Relaxed structures: Y3Ru2In

In Y3Ru2In, a fraction x of the Y atoms was replaced by Lu. Every composition used one cell of 12 atoms with 6 of these sites, and the atoms and the lattice relaxed.

Y3Ru2In (P4/mmm), relaxed in r2SCAN (our DFT code):
{"group": "P4/mmm", "cell": {"a": 3.461, "c": 10.998}, "sites": [["In", "1d", 0.5, 0.5, 0.5], ["Ru", "2h", 0.5, 0.5, 0.1564], ["Y", "1a", 0, 0, 0], ["Y", "2g", 0, 0, 0.2999]]}

Y3Ru2In (P4/mmm), relaxed in PBEsol (our DFT code):
{"group": "P4/mmm", "cell": {"a": 3.417, "c": 10.915}, "sites": [["In", "1d", 0.5, 0.5, 0.5], ["Ru", "2h", 0.5, 0.5, 0.1561], ["Y", "1a", 0, 0, 0], ["Y", "2g", 0, 0, 0.2997]]}

Y3Ru2In (P4/mmm), relaxed in SOGGA (VASP):
{"group": "P4/mmm", "cell": {"a": 3.408, "c": 10.865}, "sites": [["In", "1d", 0.5, 0.5, 0.5], ["Ru", "2h", 0.5, 0.5, 0.1558], ["Y", "1a", 0, 0, 0], ["Y", "2g", 0, 0, 0.3002]]}

Y3Ru2In (P4/mmm), relaxed in HISS (our DFT code):
{"group": "P4/mmm", "cell": {"a": 3.461, "c": 10.902}, "sites": [["In", "1d", 0.5, 0.5, 0.5], ["Ru", "2h", 0.5, 0.5, 0.1567], ["Y", "1a", 0, 0, 0], ["Y", "2g", 0, 0, 0.3003]]}

Y2LuRu2In (I4/mmm), relaxed in PBEsol (our DFT code):
{"group": "I4/mmm", "cell": {"a": 4.804, "c": 21.623}, "sites": [["In", "4d", 0, 0.5, 0.25], ["Lu", "4e", 0, 0, 0.1491], ["Ru", "8g", 0, 0.5, 0.0797], ["Y", "2a", 0, 0, 0], ["Y", "2b", 0, 0, 0.5], ["Y", "4e", 0, 0, 0.3484]]}

Y2LuRu2In (I4/mmm), relaxed in r2SCAN+SOC (our DFT code):
{"group": "I4/mmm", "cell": {"a": 4.863, "c": 21.73}, "sites": [["In", "4d", 0, 0.5, 0.25], ["Lu", "4e", 0, 0, 0.1493], ["Ru", "8g", 0, 0.5, 0.0803], ["Y", "2a", 0, 0, 0], ["Y", "2b", 0, 0, 0.5], ["Y", "4e", 0, 0, 0.3479]]}

Y3Lu3Ru4In2 (I4/mmm), relaxed in PBEsol (our DFT code):
{"group": "I4/mmm", "cell": {"a": 4.781, "c": 21.604}, "sites": [["In", "4d", 0, 0.5, 0.25], ["Lu", "2b", 0, 0, 0.5], ["Lu", "4e", 0, 0, 0.1487], ["Ru", "8g", 0, 0.5, 0.0782], ["Y", "2a", 0, 0, 0], ["Y", "4e", 0, 0, 0.3494]]}

Y3Lu3Ru4In2 (I4/mmm), relaxed in SOGGA (VASP):
{"group": "I4/mmm", "cell": {"a": 4.771, "c": 21.504}, "sites": [["In", "4d", 0, 0.5, 0.25], ["Lu", "2b", 0, 0, 0.5], ["Lu", "4e", 0, 0, 0.1492], ["Ru", "8g", 0, 0.5, 0.0782], ["Y", "2a", 0, 0, 0], ["Y", "4e", 0, 0, 0.3493]]}

Y3Lu3Ru4In2 (I4/mmm), relaxed in r2SCAN+SOC (our DFT code):
{"group": "I4/mmm", "cell": {"a": 4.834, "c": 21.718}, "sites": [["In", "4d", 0, 0.5, 0.25], ["Lu", "2b", 0, 0, 0.5], ["Lu", "4e", 0, 0, 0.1488], ["Ru", "8g", 0, 0.5, 0.0785], ["Y", "2a", 0, 0, 0], ["Y", "4e", 0, 0, 0.3492]]}

Y3Lu3Ru4In2 (I4/mmm), relaxed in HSE06 (our DFT code):
{"group": "I4/mmm", "cell": {"a": 4.84, "c": 21.776}, "sites": [["In", "4d", 0, 0.5, 0.25], ["Lu", "2b", 0, 0, 0.5], ["Lu", "4e", 0, 0, 0.1484], ["Ru", "8g", 0, 0.5, 0.0784], ["Y", "2a", 0, 0, 0], ["Y", "4e", 0, 0, 0.3499]]}

Y3Lu3Ru4In2 (I4/mmm), relaxed in HISS (our DFT code):
{"group": "I4/mmm", "cell": {"a": 4.844, "c": 21.624}, "sites": [["In", "4d", 0, 0.5, 0.25], ["Lu", "2b", 0, 0, 0.5], ["Lu", "4e", 0, 0, 0.1489], ["Ru", "8g", 0, 0.5, 0.0786], ["Y", "2a", 0, 0, 0], ["Y", "4e", 0, 0, 0.3494]]}

YLu5Ru4In2 (I4/mmm), relaxed in PBEsol (our DFT code):
{"group": "I4/mmm", "cell": {"a": 4.754, "c": 21.351}, "sites": [["In", "4d", 0, 0.5, 0.25], ["Lu", "2a", 0, 0, 0], ["Lu", "4e", 0, 0, 0.15], ["Lu", "4e", 0, 0, 0.3493], ["Ru", "8g", 0, 0.5, 0.08], ["Y", "2b", 0, 0, 0.5]]}

YLu5Ru4In2 (I4/mmm), relaxed in r2SCAN+SOC (our DFT code):
{"group": "I4/mmm", "cell": {"a": 4.804, "c": 21.426}, "sites": [["In", "4d", 0, 0.5, 0.25], ["Lu", "2a", 0, 0, 0], ["Lu", "4e", 0, 0, 0.1502], ["Lu", "4e", 0, 0, 0.349], ["Ru", "8g", 0, 0.5, 0.0806], ["Y", "2b", 0, 0, 0.5]]}

Lu3Ru2In (P4/mmm), relaxed in r2SCAN (our DFT code):
{"group": "P4/mmm", "cell": {"a": 3.379, "c": 10.724}, "sites": [["In", "1d", 0.5, 0.5, 0.5], ["Lu", "1a", 0, 0, 0], ["Lu", "2g", 0, 0, 0.2992], ["Ru", "2h", 0.5, 0.5, 0.1575]]}

Lu3Ru2In (P4/mmm), relaxed in PBEsol (our DFT code):
{"group": "P4/mmm", "cell": {"a": 3.345, "c": 10.663}, "sites": [["In", "1d", 0.5, 0.5, 0.5], ["Lu", "1a", 0, 0, 0], ["Lu", "2g", 0, 0, 0.2992], ["Ru", "2h", 0.5, 0.5, 0.157]]}

Lu3Ru2In (P4/mmm), relaxed in r2SCAN+SOC (our DFT code):
{"group": "P4/mmm", "cell": {"a": 3.377, "c": 10.703}, "sites": [["In", "1d", 0.5, 0.5, 0.5], ["Lu", "1a", 0, 0, 0], ["Lu", "2g", 0, 0, 0.2994], ["Ru", "2h", 0.5, 0.5, 0.1576]]}

Lu3Ru2In (P4/mmm), relaxed in HISS (our DFT code):
{"group": "P4/mmm", "cell": {"a": 3.392, "c": 10.706}, "sites": [["In", "1d", 0.5, 0.5, 0.5], ["Lu", "1a", 0, 0, 0], ["Lu", "2g", 0, 0, 0.2989], ["Ru", "2h", 0.5, 0.5, 0.1582]]}
